Crystal record: Hf2CoAuSn2 (R3m)

The starting structure is that of ZrPtSn (F-43m), with Pt replaced by equal parts of Co and Au and Zr replaced by Hf in one ordered arrangement.

We optimised the atoms and lattice with plane-wave PBEsol in VASP, keeping the symmetry. For comparison we relaxed it with the machine-learned potential MACE-MPA-0.

Computing times, on virtual CPUs of a shared server
Method | k-points | One run
PBEsol (VASP) | 7×7×7 | 2.2 min on 1 CPU
MACE-MPA-0 | n/a | under 1 s on 1 CPU
One run is the wall time to compute the 6-atom cell from scratch, at fixed geometry with those k-points, plus any analysis of its bands, orbitals and charges, which differs between methods.

The properties listed below are for a state with no moment on Co.

data_Hf2CoAuSn2
_symmetry_space_group_name_H-M 'R3m'
_symmetry_Int_Tables_number 160
_cell_length_a 4.389
_cell_length_b 4.389
_cell_length_c 21.491
_cell_angle_alpha 90
_cell_angle_beta 90
_cell_angle_gamma 120
loop_
_atom_site_label
_atom_site_fract_x
_atom_site_fract_y
_atom_site_fract_z
Co1 0 0 0.6273
Sn1 0 0 0.9934
Sn2 0 0 0.5073
Hf1 0 0 0.2559
Hf2 0 0 0.7424
Au1 0 0 0.1238

Property | PBEsol | MACE-MPA-0
Band gap (eV) | 0.78 | n/a
Formation energy (eV/atom) | −0.593 | −0.471
Volume per atom (Å³) | 19.92 | 20.66
Bulk modulus (GPa) | 139 | 128
Harmonic-mean electron mass (m_e) | 1.024 | n/a
Harmonic-mean hole mass (m_e) | 0.45 | n/a
Shear modulus (GPa) | 69 | 53
Highest TO phonon at Γ (cm⁻¹) | 254 | 227

In PBEsol the gap is indirect; the valence edge is mainly Hf d; the conduction edge is mainly Co d.

At 0 K, PBEsol finds no imaginary vibration at the zone centre.